Relaxed structures: ScAlN2

In ScAlN2, every Al atom was replaced by Ga or In. Each began in the structure of ScAlN2, and the atoms and the lattice relaxed within its symmetry.

ScAlN2 (Pmc21), relaxed in rev-vdW-DF2 (VASP) (doubtful: it relaxed to a cell whose proportions differ from the given one's by over 8%):
{"group": "Pmc2_1", "cell": {"a": 3.333, "b": 5.937, "c": 4.932}, "sites": [["Al", "2a", 0, 0.3398, 0.9937], ["N", "2a", 0, 0.3589, 0.3776], ["N", "2b", 0.5, 0.1824, 0.9131], ["Sc", "2b", 0.5, 0.1746, 0.4756]]}

ScAlN2 (Pmc21), relaxed in SCAN+rVV10 (VASP) (doubtful: it relaxed to a cell whose proportions differ from the given one's by over 8%):
{"group": "Pmc2_1", "cell": {"a": 3.341, "b": 5.973, "c": 4.806}, "sites": [["Al", "2a", 0, 0.3408, 0.9909], ["N", "2a", 0, 0.3601, 0.3824], ["N", "2b", 0.5, 0.1839, 0.9197], ["Sc", "2b", 0.5, 0.1747, 0.467]]}

ScAlN2 (Pmc21), relaxed in LDA (SIESTA):
{"group": "Pmc2_1", "cell": {"a": 3.395, "b": 6.099, "c": 4.374}, "sites": [["Al", "2a", 0, 0.3388, 0.9577], ["N", "2a", 0, 0.3564, 0.421], ["N", "2b", 0.5, 0.1794, 0.9366], ["Sc", "2b", 0.5, 0.1747, 0.4447]]}

ScGaN2 (Pmc21), relaxed in rev-vdW-DF2 (VASP):
{"group": "Pmc2_1", "cell": {"a": 3.366, "b": 5.93, "c": 5.172}, "sites": [["Ga", "2a", 0, 0.3361, 0.9975], ["N", "2a", 0, 0.3533, 0.376], ["N", "2b", 0.5, 0.173, 0.899], ["Sc", "2b", 0.5, 0.1759, 0.4875]]}

ScGaN2 (Pmc21), relaxed in SCAN+rVV10 (VASP):
{"group": "Pmc2_1", "cell": {"a": 3.355, "b": 5.919, "c": 5.136}, "sites": [["Ga", "2a", 0, 0.3349, 0.9977], ["N", "2a", 0, 0.3565, 0.375], ["N", "2b", 0.5, 0.1728, 0.9013], ["Sc", "2b", 0.5, 0.1783, 0.4861]]}

ScGaN2 (Pmc21), relaxed in LDA (SIESTA):
{"group": "Pmc2_1", "cell": {"a": 3.337, "b": 5.904, "c": 5.043}, "sites": [["Ga", "2a", 0, 0.336, 0.9953], ["N", "2a", 0, 0.3538, 0.3797], ["N", "2b", 0.5, 0.1723, 0.9013], ["Sc", "2b", 0.5, 0.1755, 0.4837]]}

ScInN2 (Pmma), relaxed in PBEsol (Quantum ESPRESSO) (doubtful):
{"group": "Pmma", "cell": {"a": 4.612, "b": 3.722, "c": 6.453}, "sites": [["In", "2e", 0.25, 0, 0.6704], ["N", "2e", 0.25, 0, 0.3319], ["N", "2f", 0.25, 0.5, 0.846], ["Sc", "2f", 0.25, 0.5, 0.1702]]}

ScInN2 (Pmma), relaxed in rev-vdW-DF2 (VASP):
{"group": "Pmma", "cell": {"a": 4.659, "b": 3.747, "c": 6.495}, "sites": [["In", "2e", 0.25, 0, 0.6702], ["N", "2e", 0.25, 0, 0.3308], ["N", "2f", 0.25, 0.5, 0.8462], ["Sc", "2f", 0.25, 0.5, 0.1699]]}

ScInN2 (Pmma), relaxed in SCAN+rVV10 (VASP):
{"group": "Pmma", "cell": {"a": 4.627, "b": 3.731, "c": 6.49}, "sites": [["In", "2e", 0.25, 0, 0.6697], ["N", "2e", 0.25, 0, 0.3323], ["N", "2f", 0.25, 0.5, 0.8444], ["Sc", "2f", 0.25, 0.5, 0.1695]]}

ScInN2 (Pmma), relaxed in LDA (SIESTA):
{"group": "Pmma", "cell": {"a": 4.601, "b": 3.709, "c": 6.419}, "sites": [["In", "2e", 0.25, 0, 0.6707], ["N", "2e", 0.25, 0, 0.3309], ["N", "2f", 0.25, 0.5, 0.847], ["Sc", "2f", 0.25, 0.5, 0.1705]]}

ScGaN2 (Pmc21), held on the lattice of ScAlN2, relaxed in rev-vdW-DF2 (VASP) (doubtful: it relaxed to a cell whose proportions differ from the given one's by over 8%):
{"group": "Pmc2_1", "cell": {"a": 3.333, "b": 5.938, "c": 4.931}, "sites": [["Ga", "2a", 0, 0.3351, 0.9915], ["N", "2a", 0, 0.3561, 0.3845], ["N", "2b", 0.5, 0.1722, 0.907], ["Sc", "2b", 0.5, 0.1755, 0.4771]]}

ScGaN2 (Pmc21), held on the lattice of ScAlN2, relaxed in SCAN+rVV10 (VASP) (doubtful: it relaxed to a cell whose proportions differ from the given one's by over 8%):
{"group": "Pmc2_1", "cell": {"a": 3.317, "b": 5.926, "c": 4.911}, "sites": [["Ga", "2a", 0, 0.3353, 0.9909], ["N", "2a", 0, 0.3574, 0.3834], ["N", "2b", 0.5, 0.1732, 0.909], ["Sc", "2b", 0.5, 0.1758, 0.4766]]}
